Relaxed structures: Cs3As

In Cs3As, one As atom in 6 was replaced by S or Sn. All runs used one cell of 24 atoms, in which the atoms and the lattice relaxed.

Cs3As (P63cm), relaxed in r2SCAN (our DFT code):
{"group": "P6_3cm", "cell": {"a": 10.848, "c": 11.253}, "sites": [["As", "6c", 0, 0.3273, 0.576], ["Cs", "2a", 0, 0, 0.495], ["Cs", "4b", "1/3", "2/3", 0.1306], ["Cs", "6c", 0, 0.2905, 0.2421], ["Cs", "6c", 0, 0.3703, 0.9115]]}

Cs3As (P63cm), relaxed in PBEsol (our DFT code):
{"group": "P6_3cm", "cell": {"a": 10.642, "c": 11.07}, "sites": [["As", "6c", 0, 0.3271, 0.5766], ["Cs", "2a", 0, 0, 0.4982], ["Cs", "4b", "1/3", "2/3", 0.1275], ["Cs", "6c", 0, 0.29, 0.2426], ["Cs", "6c", 0, 0.3705, 0.9115]]}

Cs3As (P63cm), relaxed in SG4 (VASP):
{"group": "P6_3cm", "cell": {"a": 10.704, "c": 11.122}, "sites": [["As", "6c", 0, 0.327, 0.5767], ["Cs", "2a", 0, 0, 0.4996], ["Cs", "4b", "1/3", "2/3", 0.1269], ["Cs", "6c", 0, 0.2888, 0.2427], ["Cs", "6c", 0, 0.3715, 0.9112]]}

Cs3As (P63cm), relaxed in r2SCAN+rVV10 (our DFT code):
{"group": "P6_3cm", "cell": {"a": 10.651, "c": 11.098}, "sites": [["As", "6c", 0, 0.3271, 0.5745], ["Cs", "2a", 0, 0, 0.485], ["Cs", "4b", "1/3", "2/3", 0.1406], ["Cs", "6c", 0, 0.2901, 0.2407], ["Cs", "6c", 0, 0.3704, 0.9111]]}

S substituting for As in Cs3As (P63cm), 1 in 6, relaxed in r2SCAN (our DFT code):
24
Lattice="10.8569 0 0.0227 -5.4285 9.4207 -0.0113 0.0235 0 11.2376" pbc="T T T"
Cs 10.815 0 0.083
As 1.799 3.008 0.881
As -3.63 6.412 0.87
As 7.269 0 0.963
Cs 5.444 3.172 1.275
Cs 0.016 6.248 1.264
Cs 3.849 6.676 2.747
Cs 3.23 0 2.818
Cs 9.277 2.744 2.759
Cs 6.838 0 4.644
Cs 1.965 3.59 4.574
Cs 7.393 5.831 4.585
Cs 0.098 0 5.692
As -1.742 3.062 6.516
As 3.686 6.359 6.527
S 3.53 0 6.582
Cs 5.396 3.068 6.9
Cs -0.033 6.353 6.888
Cs 1.623 2.752 8.388
Cs -3.806 6.669 8.376
Cs 7.764 0 8.454
Cs -1.994 3.512 10.242
Cs 4.033 0 10.258
Cs 3.435 5.909 10.253

S substituting for As in Cs3As (P63cm), 1 in 6, relaxed in PBEsol (our DFT code):
24
Lattice="10.644 0 0.0277 -5.322 9.2369 -0.0139 0.0287 0 11.0408" pbc="T T T"
Cs 10.608 0 0.099
As -3.558 6.282 0.845
As 7.126 0 0.946
As 1.764 2.955 0.859
Cs 5.337 3.109 1.275
Cs 0.015 6.128 1.261
Cs 9.104 2.675 2.71
Cs 3.782 6.562 2.696
Cs 3.159 0 2.767
Cs 1.924 3.528 4.491
Cs 7.246 5.709 4.505
Cs 6.697 0 4.572
Cs 0.103 0 5.599
As -1.706 3.007 6.393
As 3.616 6.23 6.407
S 3.464 0 6.463
Cs 5.292 3.004 6.802
Cs -0.03 6.233 6.788
Cs 1.586 2.684 8.232
Cs -3.736 6.553 8.218
Cs 7.644 0 8.31
Cs 3.963 0 10.069
Cs -1.951 3.448 10.057
Cs 3.371 5.789 10.071

S substituting for As in Cs3As (P63cm), 1 in 6, relaxed in SG4 (VASP):
24
Lattice="10.7125 0 0.0263 -5.3563 9.2968 -0.0132 0.0273 0 11.1152" pbc="T T T"
Cs 10.683 0 0.115
As -3.577 6.32 0.846
As 7.175 0 0.946
As 1.779 2.977 0.859
Cs 5.372 3.128 1.283
Cs 0.015 6.169 1.27
Cs 9.175 2.672 2.723
Cs 3.819 6.624 2.71
Cs 3.16 0 2.786
Cs 1.933 3.575 4.51
Cs 7.289 5.722 4.524
Cs 6.743 0 4.594
Cs 0.103 0 5.657
As -1.723 3.026 6.43
As 3.633 6.27 6.443
S 3.486 0 6.517
Cs -0.034 6.271 6.843
Cs 5.322 3.026 6.857
Cs 1.583 2.694 8.287
Cs -3.773 6.603 8.274
Cs 7.708 0 8.367
Cs 3.996 0 10.139
Cs -1.97 3.478 10.12
Cs 3.387 5.818 10.133

S substituting for As in Cs3As (P63cm), 1 in 6, relaxed in r2SCAN+rVV10 (our DFT code):
24
Lattice="10.6695 0 0.018 -5.3348 9.2457 -0.009 0.0186 0 11.088" pbc="T T T"
As 7.156 0 0.945
As 1.765 2.94 0.867
As -3.57 6.305 0.858
Cs 5.356 3.118 1.312
Cs 0.021 6.127 1.303
Cs -1.553 2.701 2.699
Cs 3.781 6.545 2.708
Cs 3.189 0 2.775
Cs 1.949 3.504 4.527
Cs 7.284 5.742 4.536
Cs 6.709 0 4.598
Cs 0.082 0 5.509
As -1.715 2.996 6.431
As 3.62 6.25 6.44
S 3.453 0 6.481
Cs -0.034 6.23 6.842
Cs 5.301 3.016 6.851
Cs 7.592 0 8.333
Cs 1.594 2.694 8.265
Cs -3.741 6.552 8.256
Cs 3.955 0 10.126
Cs -1.965 3.448 10.117
Cs 3.37 5.798 10.126
Cs 10.639 0 11.046

Sn substituting for As in Cs3As (P63cm), 1 in 6, relaxed in r2SCAN (our DFT code):
24
Lattice="11.0215 0 -0.0248 -5.5108 9.5263 0.0124 -0.0257 0 11.4075" pbc="T T T"
As 7.487 0 0.827
As 1.766 3.164 0.884
As 7.276 6.362 0.872
Cs 5.489 3.143 1.446
Cs -0.022 6.383 1.458
Cs 3.018 0 2.661
Cs -1.591 2.799 2.767
Cs 3.92 6.728 2.755
Cs 7.028 0 4.554
Cs 2.005 3.562 4.687
Cs 7.516 5.964 4.675
Cs 10.878 0 5.738
Sn 3.625 0 6.556
As -1.808 3.123 6.595
As 3.703 6.404 6.582
Cs 5.575 3.286 7.104
Cs 0.064 6.24 7.116
Cs 7.786 0 8.42
Cs 7.087 6.668 8.54
Cs 1.576 2.859 8.552
Cs 8.944 3.493 10.393
Cs 3.433 6.033 10.406
Cs 4.14 0 10.49
Cs -0.005 0 11.341

Sn substituting for As in Cs3As (P63cm), 1 in 6, relaxed in PBEsol (our DFT code):
24
Lattice="10.8033 0 -0.0272 -5.4017 9.3342 0.0136 -0.0281 0 11.2158" pbc="T T T"
As 7.333 0 0.816
As 1.733 3.093 0.873
As 7.135 6.241 0.86
Cs 5.384 3.086 1.394
Cs -0.018 6.248 1.408
Cs 2.967 0 2.622
Cs -1.554 2.728 2.724
Cs 3.847 6.606 2.71
Cs 6.874 0 4.476
Cs 1.975 3.484 4.604
Cs 7.377 5.85 4.59
Cs 10.665 0 5.678
Sn 3.548 0 6.451
As -1.777 3.059 6.49
As 3.624 6.275 6.476
Cs 5.458 3.216 6.952
Cs 0.057 6.119 6.965
Cs 7.629 0 8.284
Cs 1.537 2.789 8.411
Cs 6.939 6.545 8.398
Cs 8.761 3.429 10.216
Cs 3.359 5.906 10.23
Cs 4.051 0 10.306
Cs -0.01 0 11.181

Sn substituting for As in Cs3As (P63cm), 1 in 6, relaxed in SG4 (VASP):
24
Lattice="10.8614 0 -0.0277 -5.4307 9.3861 0.0138 -0.0286 0 11.2754" pbc="T T T"
As 7.374 0 0.821
As 1.74 3.106 0.874
As 7.171 6.28 0.86
Cs 5.412 3.106 1.398
Cs -0.019 6.28 1.412
Cs 2.965 0 2.637
Cs -1.549 2.72 2.741
Cs 3.881 6.666 2.728
Cs 6.891 0 4.495
Cs 1.999 3.511 4.619
Cs 7.43 5.875 4.605
Cs 10.733 0 5.746
Sn 3.57 0 6.483
As -1.785 3.072 6.527
As 3.646 6.314 6.513
Cs 5.483 3.237 6.984
Cs 0.052 6.149 6.998
Cs 7.665 0 8.33
Cs 6.974 6.589 8.442
Cs 1.544 2.797 8.456
Cs 8.802 3.456 10.27
Cs 3.371 5.93 10.284
Cs 4.078 0 10.359
Cs -0.014 0 11.238

Sn substituting for As in Cs3As (P63cm), 1 in 6, relaxed in r2SCAN+rVV10 (our DFT code):
24
Lattice="10.7975 0 0.0089 -5.3987 9.346 -0.0045 0.0094 0 11.2472" pbc="T T T"
As 7.344 0 0.825
As 1.729 3.103 0.855
As 7.128 6.243 0.86
Cs 5.371 3.072 1.548
Cs -0.028 6.274 1.544
Cs 2.936 0 2.62
Cs -1.556 2.745 2.704
Cs 3.842 6.601 2.708
Cs 6.902 0 4.523
Cs 1.946 3.52 4.625
Cs 7.344 5.826 4.63
Cs 10.701 0 5.575
Sn 3.574 0 6.454
As -1.738 3.06 6.482
As 3.661 6.286 6.486
Cs 5.475 3.211 7.14
Cs 0.076 6.135 7.135
Cs 7.683 0 8.312
Cs 1.584 2.814 8.411
Cs 6.982 6.532 8.416
Cs 8.797 3.426 10.277
Cs 3.398 5.92 10.272
Cs 4.088 0 10.354
Cs 0.047 0 11.058
